Relaxed structures from a DFT study of P on O's site in Pb2ZrTiO6 (R3m)

They can include metastable forms and reference structures, such as a clean host or a free molecule. Learned potentials proposed many of the starting structures, and made any amorphous part.

A periodic cell (O77PPb26Ti13Zr13, charge +3), relaxed in r2SCAN:
130
Lattice="11.4679 -3.3105 4.7477 8.6009 1.6552 -9.4954 2.867 8.2762 9.4954" pbc="T T T"
O 9.962 2.318 -7.653
Ti 8.63 1.633 -6.274
O 8.652 3.301 -5.411
O 10.003 0.766 -5.31
O 15.753 0.812 -5.314
O 7.155 0.882 -5.293
O 12.881 0.852 -5.34
Pb 11.507 3.284 -4.806
Zr 8.62 4.948 -4.101
Zr 11.52 -0.01 -3.875
Zr 17.22 0.017 -3.905
O 13.028 -0.917 -2.893
O 15.732 -0.927 -2.881
O 18.694 -0.932 -2.899
O 11.457 1.738 -2.878
O 5.681 1.796 -2.868
O 17.165 1.752 -2.884
O 12.799 4.048 -2.86
O 7.152 4.086 -2.898
O 10.101 4.098 -2.946
Pb 11.641 6.69 -2.553
Pb 8.629 1.624 -2.506
Pb 14.396 1.614 -2.441
Ti 14.366 -1.684 -1.494
Ti 5.747 3.323 -1.515
Ti 11.524 3.273 -1.525
Ti 17.187 3.334 -1.522
Pb 8.806 5.032 -1.049
O 2.914 -0.014 -0.561
O 14.382 0.001 -0.595
O 7.146 2.417 -0.611
O 18.618 2.446 -0.629
O 4.291 2.507 -0.577
O 10.006 2.525 -0.617
O 12.891 2.454 -0.557
O 15.767 2.511 -0.563
O 11.427 4.96 -0.615
O 17.251 4.97 -0.566
O 9.986 7.404 -0.614
O 8.692 0.008 -0.495
O 12.847 7.489 -0.531
Pb 17.192 -0.015 -0.055
Pb 11.475 0.036 -0.046
Pb 5.77 0.07 -0.045
Pb 14.368 4.959 -0.036
Zr 2.836 1.619 0.85
Zr 8.61 1.698 0.807
Zr 11.459 6.606 0.792
Zr 14.37 1.65 0.871
P 8.153 5.228 1.563
O 19.98 3.337 1.849
O 8.401 3.63 1.755
O 18.723 5.737 1.842
O 9.689 5.754 1.773
O 11.362 -1.511 1.858
O 7.141 0.793 1.881
O 12.843 0.758 1.875
O 15.883 0.794 1.862
O 4.437 0.874 1.871
O 10.139 0.957 1.913
O 2.91 3.381 1.858
O 14.303 3.408 1.88
O 12.907 5.723 1.89
O 15.663 5.748 1.861
O 11.354 8.303 1.881
Pb 17.317 3.334 2.17
Pb 14.396 -1.63 2.292
Pb 8.623 -1.545 2.267
Pb 5.481 3.172 2.272
Pb 11.613 3.209 2.303
Pb 14.347 8.246 2.299
Pb 8.694 8.521 2.297
Ti 5.75 -0.003 3.248
Ti 11.495 0.011 3.244
Ti 14.31 4.974 3.227
Ti 20.089 5.022 3.213
Ti 8.661 4.958 3.77
O 17.241 1.673 4.12
O 18.619 4.187 4.117
O 20.098 6.642 4.146
O 12.887 -0.887 4.172
O 10.007 -0.743 4.178
O 11.624 1.617 4.221
O 5.737 1.651 4.2
O 10.178 3.969 4.161
O 4.277 4.079 4.198
O 12.953 4.136 4.202
O 15.772 4.151 4.205
O 14.326 6.625 4.158
O 7.156 4.187 4.384
O 8.716 6.652 4.361
Pb 8.642 1.617 4.711
Pb 14.347 1.608 4.668
Pb 5.682 6.637 4.716
Pb 17.263 6.617 4.698
Pb 11.548 6.718 4.726
Zr 17.144 3.358 5.449
Zr 5.731 3.278 5.661
Zr 11.538 3.341 5.653
Zr 8.612 8.305 5.682
O 10.028 2.36 6.612
O 15.841 2.363 6.632
O 13.1 2.455 6.608
O 17.261 4.991 6.642
O 11.428 5.087 6.645
O 4.375 7.428 6.645
O 12.861 7.383 6.64
O 7.278 2.446 6.657
O 5.579 5.056 6.66
O 7.086 7.368 6.659
O 10.184 7.522 6.694
Pb 11.455 0.116 6.925
Pb 8.651 4.984 7.135
Pb 14.399 5.007 7.053
Ti 14.383 1.69 7.97
Ti 5.769 6.633 7.995
Ti 11.493 6.64 8.004
O 12.892 0.888 8.847
O 14.443 3.313 8.931
O 7.145 5.734 8.92
O 10.031 5.829 8.939
O 12.906 5.754 8.912
O 15.777 5.809 8.935
O 18.648 5.796 8.958
Pb 11.474 3.368 9.43
Pb 2.886 8.229 9.429
Zr 8.602 5 10.391
Zr 14.33 5.002 10.374
O 12.821 4.043 11.329
O 8.572 6.75 11.376

A periodic cell (O35PPb12Ti6Zr6, charge +3), relaxed in r2SCAN:
60
Lattice="5.7339 -6.621 -4.7477 -2.867 8.2762 -4.7477 5.7339 6.621 4.7477" pbc="T T T"
O 4.212 2.395 -7.631
Ti 2.914 1.631 -6.275
O 4.319 6.018 -5.556
O 5.852 -1.65 -5.305
O 4.269 0.77 -5.273
O 2.874 3.291 -5.342
O 7.18 5.47 -5.267
O 1.418 5.775 -5.337
Pb 5.905 3.317 -4.85
Zr 5.614 0.014 -3.972
Zr 2.88 4.928 -3.984
Zr 8.694 5.005 -3.86
O 4.171 -0.897 -2.878
O 7.188 3.941 -2.863
O 1.441 4.055 -2.872
O 4.423 4.141 -2.931
O 2.72 6.699 -2.911
O 4.181 8.992 -2.87
O 5.699 1.655 -2.783
O 8.514 6.701 -2.829
O 7.194 9.033 -2.85
O 1.479 9.186 -2.797
Pb 5.187 -3.638 -2.627
Pb 8.739 1.874 -2.58
Pb 2.909 1.734 -2.494
Pb 0.203 6.584 -2.51
Pb 5.879 6.65 -2.476
P 7.188 -1.876 -2.406
Ti 5.79 3.266 -1.569
Ti 2.881 -1.595 -1.503
Ti 0.022 3.332 -1.472
Ti 2.903 8.261 -1.474
Ti 9.155 -1.434 -1.398
O 8.807 0.111 -0.576
O 1.372 2.334 -0.601
O 4.222 2.614 -0.555
O 5.751 4.97 -0.637
O 4.288 7.329 -0.601
O 7.173 7.457 -0.567
O 2.926 0.014 -0.486
O 7.109 2.475 -0.509
O 10.025 2.598 -0.498
Pb 3.217 5.013 -0.48
O 1.447 7.46 -0.492
O 3.021 9.848 -0.495
O 4.304 12.458 -0.532
Pb 0.183 0.101 -0.072
Pb 8.579 4.916 -0.096
Pb 5.751 9.903 -0.053
Pb 5.579 0.02 -0.023
Zr 8.504 1.593 0.819
Zr 5.84 6.64 0.842
Zr 2.849 1.703 0.859
O 2.41 3.552 1.785
O 4.327 5.611 1.8
O 8.528 3.359 1.905
O 7.264 5.746 1.92
O 5.646 8.357 1.866
O 4.429 10.69 1.92
Pb 5.951 3.234 2.279

A periodic cell (O35PPb12Ti6Zr6, charge +3), relaxed in r2SCAN:
60
Lattice="5.7339 -6.621 -4.7477 -2.867 8.2762 -4.7477 5.7339 6.621 4.7477" pbc="T T T"
O 4.138 2.392 -7.618
Ti 2.903 1.666 -6.287
O 3.937 6.162 -5.378
O 2.773 3.346 -5.323
O 5.665 -1.723 -5.155
O 4.218 0.834 -5.188
O 1.256 5.663 -5.24
Pb 6.048 3.299 -4.988
O 7.056 5.668 -4.976
Pb 3.037 -1.754 -4.903
Pb 0.158 3.353 -4.909
Zr 5.626 0.098 -3.932
Zr 8.739 5.021 -3.897
Zr 2.84 5.051 -3.924
O 7.191 9.016 -2.925
O 4.257 -0.982 -2.783
O 5.555 1.763 -2.78
Pb 8.955 1.83 -2.804
O 1.364 4.042 -2.807
O 4.246 4.131 -2.783
O 7.126 4.056 -2.761
O 4.121 9.084 -2.806
O 2.676 6.649 -2.67
O 8.517 6.657 -2.735
O 1.288 9.028 -2.67
Pb 5.443 -3.469 -2.584
Pb 3.006 1.943 -2.564
Pb 6.029 6.574 -2.619
Pb 0.188 6.817 -2.528
Ti 9.196 -1.855 -1.742
P 7.152 -0.857 -1.575
Ti 5.838 3.35 -1.611
Ti 2.903 -1.569 -1.495
Ti 0.037 3.38 -1.506
Ti 2.948 8.28 -1.496
O 8.386 -0.171 -0.71
O 9.958 2.43 -0.57
O 5.655 5 -0.603
O 7.132 7.533 -0.604
O 4.26 12.385 -0.592
O 1.28 2.367 -0.483
O 4.175 2.513 -0.497
Pb 3.198 5.12 -0.508
O 4.206 7.416 -0.453
O 2.802 -0.059 -0.44
O 6.973 2.447 -0.413
O 1.379 7.439 -0.4
O 2.772 9.842 -0.391
Pb 0.17 0.157 -0.184
Pb 5.385 0.456 -0.013
Zr 8.581 1.567 0.738
Zr 5.931 6.657 0.788
Zr 2.771 1.775 0.886
O 8.568 3.273 1.849
O 4.348 5.721 1.784
O 7.269 5.636 1.884
O 5.653 8.318 1.907
O 4.356 10.627 1.965
O 2.758 3.341 2.08
Pb 6.168 3.321 2.097

A periodic cell (O77PPb26Ti13Zr13, charge +5), relaxed in r2SCAN:
130
Lattice="11.4679 -3.3105 4.7477 8.6009 1.6552 -9.4954 2.867 8.2762 9.4954" pbc="T T T"
O 9.903 2.492 -7.546
Ti 8.662 1.606 -6.25
O 7.137 0.84 -5.312
O 12.916 0.804 -5.308
O 8.494 3.29 -5.266
O 10.025 0.853 -5.238
Pb 11.613 3.188 -4.911
Zr 11.542 -0.008 -3.864
Zr 17.253 -0.023 -3.877
Zr 8.747 4.961 -3.926
O 5.766 1.76 -2.877
O 11.487 1.757 -2.854
O 17.237 1.776 -2.877
O 7.059 4.191 -2.862
O 12.711 4.214 -2.909
O 12.958 -1.009 -2.843
O 18.696 -0.871 -2.817
O 15.658 -0.786 -2.814
O 10.002 4.005 -2.726
Pb 8.827 1.64 -2.496
Pb 14.533 1.652 -2.454
Pb 11.65 6.701 -2.51
Ti 5.841 3.352 -1.626
Ti 14.39 -1.603 -1.527
Ti 11.548 3.316 -1.52
Ti 17.31 3.32 -1.508
O 18.729 2.548 -0.574
O 12.958 2.559 -0.566
O 10.104 7.523 -0.581
O 2.801 -0.013 -0.542
O 8.55 -0.005 -0.502
O 14.255 -0.005 -0.534
O 15.841 2.443 -0.543
O 4.358 2.481 -0.473
O 7.144 2.515 -0.497
O 10.084 2.46 -0.519
O 11.381 4.967 -0.536
O 17.177 4.954 -0.515
O 12.927 7.442 -0.531
Pb 8.845 4.918 -0.381
Pb 5.911 -0.185 -0.176
Pb 17.446 -0.09 -0.162
Pb 14.468 4.913 -0.079
Pb 11.566 0.046 -0.039
Zr 2.827 1.573 0.862
Zr 14.459 1.64 0.86
Zr 8.685 1.717 0.884
Zr 11.533 6.615 0.852
Zr 17.236 6.612 0.906
Pb 5.697 2.809 1.516
O 2.906 3.404 1.841
O 9.79 5.904 1.787
O 11.468 -1.503 1.889
O 4.381 0.823 1.925
O 7.052 0.881 1.879
O 12.78 0.916 1.877
O 14.32 3.431 1.869
O 20.062 3.391 1.892
O 8.498 3.563 1.857
O 15.593 5.877 1.864
O 11.458 8.382 1.891
O 15.781 0.735 2.032
O 10.074 0.797 1.959
O 18.632 5.644 1.969
O 12.914 5.717 1.964
Pb 11.768 3.158 2.203
Pb 17.506 3.327 2.162
Pb 14.52 -1.655 2.316
Pb 8.657 -1.607 2.295
Pb 14.484 8.169 2.274
Pb 8.686 8.293 2.255
Ti 11.5 -0.003 3.247
P 5.927 4.927 3.238
Ti 8.914 4.972 3.158
Ti 14.313 4.974 3.22
Ti 5.774 0.03 3.272
Ti 20.114 4.96 3.28
O 4.643 4.386 3.948
O 7.072 4.278 4.092
O 15.853 4.273 4.142
O 8.508 6.615 4.07
O 7.208 -0.759 4.187
O 10.043 -0.807 4.212
O 12.95 -0.751 4.19
O 11.429 1.655 4.218
O 12.979 4.089 4.228
O 10.123 4.215 4.199
O 14.258 6.628 4.201
O 20.005 6.616 4.227
O 5.633 1.645 4.268
O 17.208 1.599 4.306
O 1.643 3.99 4.255
O 18.739 4.007 4.26
Pb 14.419 1.426 4.553
Pb 8.737 1.521 4.664
Pb 11.64 6.615 4.709
Pb 17.296 6.614 4.684
Pb 5.726 7.135 4.791
Zr 17.038 3.38 5.44
Zr 11.514 3.304 5.616
Zr 8.692 8.258 5.604
Zr 5.77 3.246 5.717
O 9.889 2.539 6.613
O 15.517 2.594 6.557
O 17.343 4.992 6.635
O 11.515 5.064 6.64
O 7.04 7.515 6.636
O 7.205 2.411 6.706
O 5.69 5.057 6.652
O 10.074 7.332 6.683
O 4.327 7.398 6.654
O 12.801 7.479 6.658
O 12.834 2.331 6.777
Pb 11.544 -0.117 7.004
Pb 8.759 4.94 7.05
Pb 14.403 5.029 7.057
Ti 14.221 1.751 7.862
Ti 5.791 6.589 7.999
Ti 11.524 6.649 8.004
O 12.934 5.822 8.934
O 7.224 5.86 8.925
O 14.266 3.273 8.976
O 15.818 5.707 8.953
O 10.064 5.771 8.964
O 18.592 5.795 8.991
Pb 11.513 3.349 9.446
Pb 2.903 8.181 9.415
Zr 14.286 5.01 10.396
O 12.743 4.178 11.399
O 8.629 6.74 11.383

A periodic cell (O35PPb12Ti6Zr6, charge +5), relaxed in HSE06:
60
Lattice="5.7339 -6.621 -4.7477 -2.867 8.2762 -4.7477 5.7339 6.621 4.7477" pbc="T T T"
O 4.224 2.403 -7.585
Pb 2.348 4.864 -7.1
Ti 2.926 1.666 -6.281
O 5.577 -1.599 -5.393
O 4.235 5.951 -5.367
O 2.73 3.341 -5.331
O 1.353 5.82 -5.238
O 7.115 5.798 -5.163
O 4.21 0.939 -5.127
Pb 0.185 3.205 -4.802
Pb 5.943 3.25 -4.758
Pb -2.742 8.266 -4.745
Zr 5.58 0.046 -4.03
Zr 2.97 4.95 -3.965
P 7.307 -2.575 -3.85
Zr 8.648 4.978 -3.843
O 4.253 -0.924 -2.801
O 5.782 1.643 -2.751
O 4.305 3.99 -2.82
O 1.369 4.084 -2.836
O 7.099 4.06 -2.814
O 8.526 6.697 -2.763
O 4.181 9.055 -2.811
O 7.222 9.053 -2.829
O 2.835 6.584 -2.709
O 1.499 8.97 -2.749
Pb 0.322 6.529 -2.551
Pb 8.721 1.667 -2.533
Pb 3.056 1.804 -2.545
Pb 6.022 6.668 -2.415
Ti -0.152 3.388 -1.607
Ti 2.822 -1.585 -1.471
Ti 5.796 3.224 -1.467
Ti 8.772 -1.634 -1.352
Ti 2.92 8.364 -1.449
Pb 3.345 5.298 -0.729
O 8.419 0.025 -0.585
O 5.626 4.98 -0.556
O 2.72 0.045 -0.542
O 4.269 2.461 -0.519
O 10.015 2.502 -0.532
O 1.437 7.437 -0.455
O 7.133 7.482 -0.493
O 2.807 9.934 -0.502
O 4.254 12.473 -0.516
O 7.114 2.561 -0.411
O 4.242 7.434 -0.439
Pb 5.917 -0.1 -0.108
O 1.383 2.899 -0.141
Pb 8.563 4.921 -0.057
Zr 8.601 1.595 0.841
Zr 3.021 1.471 0.88
Zr 5.755 6.624 0.981
O 2.664 3.461 1.857
O 7.209 5.603 1.9
O 4.35 10.604 1.898
O 8.604 3.328 1.975
O 4.07 5.807 1.973
O 5.799 8.324 2.051
Pb 6.019 3.288 2.244

A periodic cell (O35PPb12Ti6Zr6, charge +4, net moment 1 μB), relaxed in HSE06:
60
Lattice="5.7339 -6.621 -4.7477 -2.867 8.2762 -4.7477 5.7339 6.621 4.7477" pbc="T T T"
O 4.203 2.406 -7.581
Pb 2.376 4.853 -7.12
Ti 2.928 1.654 -6.257
O 5.577 -1.595 -5.414
O 4.22 5.938 -5.369
O 2.748 3.285 -5.278
O 1.314 5.829 -5.214
O 4.23 0.905 -5.135
O 7.099 5.787 -5.138
Pb 0.191 3.197 -4.785
Pb 5.918 3.237 -4.761
Pb -2.734 8.238 -4.74
Zr 5.601 0.011 -4.021
Zr 2.971 4.954 -3.968
P 7.301 -2.466 -3.837
Zr 8.666 4.957 -3.841
O 4.353 3.987 -2.879
O 4.238 -0.935 -2.801
O 5.794 1.618 -2.768
O 7.125 4.024 -2.825
O 1.389 4.094 -2.824
O 2.805 6.654 -2.802
O 8.524 6.665 -2.754
O 1.469 9.03 -2.751
O 7.182 8.986 -2.809
O 4.166 9.067 -2.83
Pb 3.056 1.792 -2.559
Pb 0.31 6.573 -2.562
Pb 8.704 1.672 -2.494
Pb 6.031 6.659 -2.415
Ti -0.123 3.384 -1.585
Ti 2.826 -1.58 -1.459
Ti 5.809 3.233 -1.472
Ti 2.926 8.354 -1.457
Ti 8.771 -1.658 -1.349
Pb 3.346 5.263 -0.758
O 8.418 0.004 -0.578
O 2.707 0.071 -0.536
O 4.268 2.49 -0.543
O 10.018 2.491 -0.526
O 5.723 4.951 -0.536
O 1.448 7.43 -0.489
O 7.146 7.462 -0.489
O 2.823 9.94 -0.519
O 4.235 12.498 -0.509
O 7.123 2.515 -0.448
O 4.26 7.474 -0.446
Pb 5.894 -0.099 -0.085
O 1.37 2.943 -0.12
Pb 8.524 4.944 -0.039
Zr 8.606 1.59 0.846
Zr 2.989 1.536 0.882
Zr 5.745 6.623 0.984
O 2.664 3.491 1.883
O 7.207 5.641 1.913
O 4.371 10.586 1.892
O 8.508 3.331 1.963
O 4.091 5.811 1.986
O 5.829 8.327 2.054
Pb 6.019 3.278 2.243

A periodic cell (O35PPb12Ti6Zr6, charge +3), relaxed in HSE06:
60
Lattice="5.7339 -6.621 -4.7477 -2.867 8.2762 -4.7477 5.7339 6.621 4.7477" pbc="T T T"
O 4.191 2.485 -7.6
Ti 2.912 1.7 -6.311
Ti 5.809 6.641 -5.667
O 4.248 0.847 -5.262
O 2.726 3.252 -5.284
O 7.288 5.611 -5.269
O 1.423 5.794 -5.337
O 5.713 -1.768 -5.154
O 4.371 5.639 -5.196
Pb 0.05 3.254 -4.773
Pb 5.893 3.334 -4.756
Pb 2.894 -1.628 -4.748
Zr 5.653 0.074 -4.046
Zr 2.847 4.938 -4.024
Zr 8.705 5.047 -3.814
P 8.131 -1.39 -3.113
O 5.82 1.693 -2.853
O 2.737 6.644 -2.865
O 1.408 9.076 -2.856
O 4.213 -0.805 -2.841
O 1.311 4.037 -2.845
O 4.24 3.962 -2.839
O 7.058 4.149 -2.808
O 8.471 6.741 -2.783
O 4.113 9.181 -2.76
O 7.226 9.151 -2.776
Pb 0.209 6.91 -2.657
Pb 5.46 -3.4 -2.561
Pb 2.977 1.778 -2.57
Pb 8.794 1.911 -2.516
Pb 5.975 6.6 -2.393
Ti 2.874 -1.597 -1.472
Ti 5.8 3.266 -1.508
Ti 0.014 3.388 -1.476
Ti 2.891 8.361 -1.455
Pb 3.062 5.155 -0.966
O 1.354 2.306 -0.638
O 4.329 2.343 -0.605
O 5.583 4.922 -0.563
O 4.17 7.341 -0.552
O 1.357 7.46 -0.644
O 10.057 2.4 -0.489
O 7.12 2.527 -0.47
O 7.093 7.412 -0.511
O 4.37 12.313 -0.52
O 2.821 -0.066 -0.439
O 2.838 9.823 -0.371
O 8.473 -0.015 -0.255
Pb 0.067 0.27 -0.149
Pb 5.692 0.154 -0.038
Zr 2.854 1.745 0.764
Zr 5.733 6.602 0.833
Zr 8.562 1.687 0.927
O 2.662 3.64 1.551
O 8.657 3.463 1.894
O 5.542 8.287 1.86
O 7.1 5.654 1.961
O 3.92 5.753 1.981
O 4.298 10.62 2.03
Pb 5.898 3.356 2.354

A periodic cell (O35PPb12Ti6Zr6, charge +2, net moment 1 μB), relaxed in HSE06:
60
Lattice="5.7339 -6.621 -4.7477 -2.867 8.2762 -4.7477 5.7339 6.621 4.7477" pbc="T T T"
O 4.358 2.428 -7.597
O 1.581 2.551 -7.511
Ti 2.726 1.702 -6.253
Ti 6.022 6.649 -5.817
O 5.716 -1.708 -5.354
O 4.263 0.815 -5.343
O 7.276 5.372 -5.288
O 1.468 5.792 -5.338
O 2.964 3.254 -5.213
O 4.585 5.68 -5.037
Pb 5.612 3.452 -4.859
Zr 5.548 0.018 -4.099
Zr 2.829 5.039 -4.059
Zr 8.643 5.009 -3.803
P 7.536 -1.571 -2.942
O 4.278 -0.912 -2.819
O 5.951 1.481 -2.76
O 7.217 3.937 -2.753
O 4.446 4.004 -2.786
O 1.534 4.061 -2.786
O 2.963 6.619 -2.761
O 8.649 6.72 -2.825
O 1.518 9.171 -2.781
Pb 2.59 1.907 -2.675
Pb 8.326 1.852 -2.672
Pb -0.197 6.952 -2.674
O 4.325 8.981 -2.685
Pb 5.272 -3.311 -2.645
Pb 5.474 6.823 -2.474
Ti 2.763 8.418 -1.58
Ti 2.828 -1.549 -1.521
Ti -0.102 3.342 -1.51
Ti 5.686 3.39 -1.507
Pb 2.679 5.28 -0.844
O 1.429 2.394 -0.588
O 1.447 7.363 -0.605
Pb 5.533 0.284 -0.493
O 4.413 2.366 -0.523
O 7.172 2.351 -0.522
O 10.124 2.439 -0.458
O 4.272 7.293 -0.471
O 7.215 7.421 -0.482
O 4.351 12.387 -0.54
O 2.958 -0.044 -0.442
O 5.834 4.852 -0.427
O 3.019 9.749 -0.373
O 8.825 -0.114 -0.17
Pb -0.004 0.299 -0.09
Pb 8.365 5.105 -0.14
Pb 5.537 9.91 -0.109
Zr 2.84 1.769 0.775
Zr 8.49 1.687 0.863
Zr 5.59 6.613 0.936
O 2.598 3.633 1.738
O 8.649 3.402 1.915
O 7.293 5.725 1.909
O 5.84 8.361 1.867
O 4.435 10.642 1.885
Pb 5.817 3.535 2.275
O 4.478 5.624 2.288

A periodic cell (O35PPb12Ti6Zr6, charge +1), relaxed in HSE06:
60
Lattice="5.7339 -6.621 -4.7477 -2.867 8.2762 -4.7477 5.7339 6.621 4.7477" pbc="T T T"
O 4.361 2.421 -7.595
Ti 2.725 1.708 -6.25
Ti 6.004 6.641 -5.869
O 4.248 0.772 -5.36
O 5.718 -1.726 -5.344
O 7.269 5.361 -5.319
O 1.513 5.838 -5.346
O 2.944 3.244 -5.221
O 4.626 5.63 -4.975
Pb 5.631 3.46 -4.83
Zr 5.564 0.013 -4.087
Zr 2.837 5.034 -4.015
Zr 8.625 4.999 -3.822
P 7.452 -1.435 -2.919
O 4.193 -0.911 -2.878
O 5.946 1.463 -2.754
O 4.415 3.949 -2.788
O 7.19 3.928 -2.782
O 1.493 4.035 -2.831
O 2.961 6.637 -2.781
O 8.648 6.701 -2.842
O 7.284 9.091 -2.774
O 1.526 9.193 -2.815
Pb -0.189 6.96 -2.671
O 4.334 8.964 -2.718
Pb 5.35 -3.228 -2.627
Pb 8.336 1.803 -2.642
Pb 2.633 1.915 -2.643
Pb 5.48 6.83 -2.51
Ti 2.763 8.414 -1.594
Ti 2.842 -1.528 -1.519
Ti -0.095 3.342 -1.526
Ti 5.689 3.377 -1.497
Pb 2.719 5.31 -0.722
O 1.416 7.405 -0.663
O 1.428 2.386 -0.605
O 7.17 2.337 -0.525
O 4.401 2.364 -0.518
O 10.121 2.417 -0.484
O 4.242 7.271 -0.467
O 7.21 7.401 -0.481
O 4.364 12.385 -0.53
O 2.944 -0.031 -0.447
Pb 5.553 0.273 -0.385
O 5.819 4.836 -0.425
O 3.039 9.748 -0.395
O 8.816 -0.135 -0.199
Pb 0.007 0.264 -0.082
Pb 8.406 5.137 -0.118
Pb 5.572 9.936 -0.094
Zr 2.827 1.841 0.81
Zr 8.53 1.701 0.864
Zr 5.611 6.617 0.931
O 2.537 3.696 1.732
O 8.613 3.384 1.932
O 7.273 5.718 1.91
O 5.817 8.357 1.856
O 4.424 10.647 1.879
Pb 5.867 3.549 2.275
O 4.536 5.608 2.293

A periodic cell (O35PPb12Ti6Zr6, net moment 1 μB), relaxed in HSE06:
60
Lattice="5.7339 -6.621 -4.7477 -2.867 8.2762 -4.7477 5.7339 6.621 4.7477" pbc="T T T"
O 4.349 2.38 -7.654
Ti 2.711 1.664 -6.271
Ti 5.966 6.543 -5.926
O 4.309 0.948 -5.45
O 5.736 -1.627 -5.429
O 1.599 5.875 -5.373
O 3.033 3.31 -5.274
O 7.507 5.765 -5.254
O -1.192 5.729 -5.166
Pb 5.479 3.364 -5.115
O 4.643 5.681 -4.939
Zr 5.447 0.113 -4.077
Zr 2.806 4.999 -4.002
Zr 8.578 4.907 -3.784
O 4.219 -0.892 -2.918
O 5.756 1.738 -2.872
O 1.605 8.958 -2.917
P 7.294 -1.032 -2.779
O 1.511 4.055 -2.793
O 8.71 6.677 -2.802
Pb -0.276 6.834 -2.754
O 7.324 9.1 -2.804
Pb 5.424 -3.264 -2.686
O 0.159 1.671 -2.747
O 4.354 4.074 -2.712
O 7.143 4.058 -2.736
O 3.008 6.585 -2.701
O 4.369 8.96 -2.726
Pb 8.189 1.628 -2.646
Pb 2.527 1.793 -2.6
Pb 5.416 6.705 -2.524
O 0.293 11.399 -2.495
Ti 5.606 3.369 -1.601
Ti 2.759 8.301 -1.572
Ti 2.799 -1.625 -1.53
Ti -0.128 3.313 -1.548
Pb 2.449 5.073 -0.668
O 7.228 2.329 -0.568
O 1.465 7.455 -0.563
O 2.994 -0.037 -0.53
O 4.458 2.391 -0.455
O 1.524 2.595 -0.505
O 2.975 9.878 -0.527
O 10.186 2.462 -0.429
O 5.849 4.882 -0.428
O 4.323 7.459 -0.445
O 7.265 7.45 -0.432
Pb 5.471 0.182 -0.327
Pb 5.415 9.88 -0.253
O 8.891 -0.156 -0.249
Pb 11.39 0.101 -0.072
Pb 8.279 4.929 -0.104
Zr 8.523 1.632 0.838
Zr 2.859 1.766 0.832
Zr 5.584 6.58 0.906
O 8.695 3.357 1.91
O 7.257 5.689 1.937
O 4.442 10.593 1.853
O 4.358 5.628 2.095
Pb 5.549 3.381 2.178

A periodic cell (O35PPb12Ti6Zr6, charge -1), relaxed in HSE06:
60
Lattice="5.7339 -6.621 -4.7477 -2.867 8.2762 -4.7477 5.7339 6.621 4.7477" pbc="T T T"
O 4.296 2.387 -7.723
Ti 2.718 1.688 -6.323
O 4.331 0.957 -5.52
O 5.715 -1.629 -5.437
O 1.625 5.899 -5.441
O 3.014 3.311 -5.33
O 7.516 5.766 -5.332
O -1.17 5.675 -5.211
Pb 5.492 3.365 -5.039
O 4.676 5.655 -4.958
Zr 5.421 0.104 -4.099
Zr 2.797 5.018 -3.987
Zr 8.565 4.909 -3.845
O 4.069 -0.847 -3.021
O 5.72 1.781 -2.973
O 1.43 4.032 -2.928
O 1.534 8.979 -2.891
O 4.322 4.053 -2.784
O 7.109 4.068 -2.818
O 2.999 6.646 -2.817
O 8.724 6.657 -2.846
Pb -0.279 6.835 -2.762
O 4.341 8.967 -2.817
O 7.28 9.041 -2.841
Pb 5.476 -3.231 -2.679
P 7.145 -0.959 -2.693
Pb 8.185 1.605 -2.714
Pb 2.551 1.882 -2.602
Pb 5.407 6.747 -2.59
Ti 2.798 -1.597 -1.588
Ti -0.116 3.346 -1.575
Ti 5.589 3.376 -1.625
Ti 2.743 8.316 -1.613
Ti 8.808 -1.748 -1.268
O 2.927 -0.051 -0.577
O 7.198 2.298 -0.646
O 1.525 2.61 -0.56
O 1.477 7.435 -0.591
O 2.988 9.864 -0.556
O 4.431 2.387 -0.518
O 10.187 2.446 -0.483
O 5.841 4.86 -0.485
O 4.307 7.412 -0.514
O 7.299 7.404 -0.464
O 8.891 -0.156 -0.327
Pb 5.558 0.149 -0.343
Pb 2.527 5.149 -0.345
Pb 5.458 10.01 -0.269
Pb 8.291 4.981 -0.152
Zr 8.532 1.645 0.773
Zr 2.854 1.762 0.812
Zr 5.606 6.629 0.852
O 4.431 10.61 1.826
O 8.694 3.333 1.866
O 7.189 5.61 1.899
O 4.38 5.62 2.003
O 5.887 8.274 1.983
O 3.111 3.2 2.137
Pb 5.588 3.462 2.115
Pb 5.639 6.749 4.602

A periodic cell (O35PPb12Ti6Zr6, charge +5), relaxed in DD-RSH-CAM:
60
Lattice="5.7339 -6.621 -4.7477 -2.867 8.2762 -4.7477 5.7339 6.621 4.7477" pbc="T T T"
O 4.227 2.397 -7.589
Pb 2.343 4.861 -7.09
Ti 2.919 1.676 -6.279
O 5.569 -1.599 -5.4
O 2.73 3.34 -5.334
O 1.362 5.814 -5.271
O 4.26 5.942 -5.348
O 4.198 0.93 -5.154
O 7.139 5.785 -5.178
Pb 0.182 3.202 -4.772
Pb 3.085 8.156 -4.828
Pb 5.944 3.272 -4.745
Pb -2.732 8.269 -4.714
Zr 5.556 0.059 -4.058
Zr 2.968 4.942 -3.963
P 7.311 -2.589 -3.851
Zr 8.646 4.976 -3.835
O 1.343 4.099 -2.852
O 4.23 -0.906 -2.829
O 5.733 1.673 -2.794
O 4.29 4 -2.802
O 7.089 4.061 -2.817
O 8.515 6.717 -2.784
O 1.513 8.975 -2.755
O 4.184 9.048 -2.808
O 7.233 9.077 -2.832
O 2.826 6.58 -2.721
Pb 8.743 1.667 -2.493
Pb 3.103 1.809 -2.519
Pb 0.331 6.52 -2.544
Pb 6.034 6.667 -2.398
Ti -0.166 3.4 -1.605
Ti 2.823 -1.578 -1.473
Ti 5.793 3.224 -1.463
Ti 2.907 8.366 -1.451
Ti 8.784 -1.644 -1.341
Pb 3.354 5.309 -0.725
O 8.462 0.005 -0.557
O 5.624 4.968 -0.555
O 2.747 0.027 -0.526
O 4.279 2.441 -0.526
O 10.01 2.507 -0.545
O 1.424 7.441 -0.481
O 4.229 7.406 -0.461
O 7.128 7.483 -0.505
O 2.814 9.922 -0.498
O 4.268 12.46 -0.524
O 7.118 2.528 -0.448
O 1.375 2.907 -0.146
Pb 8.557 4.923 -0.031
Zr 8.593 1.598 0.85
Zr 3.025 1.46 0.885
Zr 5.746 6.627 0.996
O 2.658 3.454 1.844
O 7.208 5.62 1.914
O 4.339 10.616 1.912
O 8.604 3.344 1.952
O 4.079 5.797 1.986
O 5.756 8.347 2.022
Pb 6.013 3.296 2.278
